Relaxed structures: CuGa2

A uniaxial stress strained CuGa2 along [110]. Positive strain is tensile. The atoms and the rest of the lattice relaxed, so that the only stress is the imposed one.

CuGa2 (P4/mmm), relaxed in PBE (VASP):
{"group": "P4/mmm", "cell": {"a": 2.857, "c": 5.87}, "sites": [["Cu", "1a", 0, 0, 0], ["Ga", "2h", 0.5, 0.5, 0.284]]}

CuGa2 (P4/mmm), +0.5% uniaxial strain along [110], relaxed in PBE (VASP):
{"group": "Cmmm", "cell": {"a": 4.038, "b": 4.061, "c": 5.862}, "sites": [["Cu", "2a", 0, 0, 0], ["Ga", "4l", 0, 0.5, 0.2837]]}

CuGa2 (P4/mmm), +1% uniaxial strain along [110], relaxed in PBE (VASP):
{"group": "Cmmm", "cell": {"a": 4.035, "b": 4.081, "c": 5.854}, "sites": [["Cu", "2a", 0, 0, 0], ["Ga", "4l", 0, 0.5, 0.2834]]}

CuGa2 (P4/mmm), +1.5% uniaxial strain along [110], relaxed in PBE (VASP):
{"group": "Cmmm", "cell": {"a": 4.033, "b": 4.101, "c": 5.846}, "sites": [["Cu", "2a", 0, 0, 0], ["Ga", "4l", 0, 0.5, 0.283]]}

CuGa2 (P4/mmm), +1.5% uniaxial strain along [110], other dimensions held, relaxed in PBE (VASP):
{"group": "Cmmm", "cell": {"a": 4.04, "b": 4.101, "c": 5.87}, "sites": [["Cu", "2a", 0, 0, 0], ["Ga", "4l", 0, 0.5, 0.2831]]}
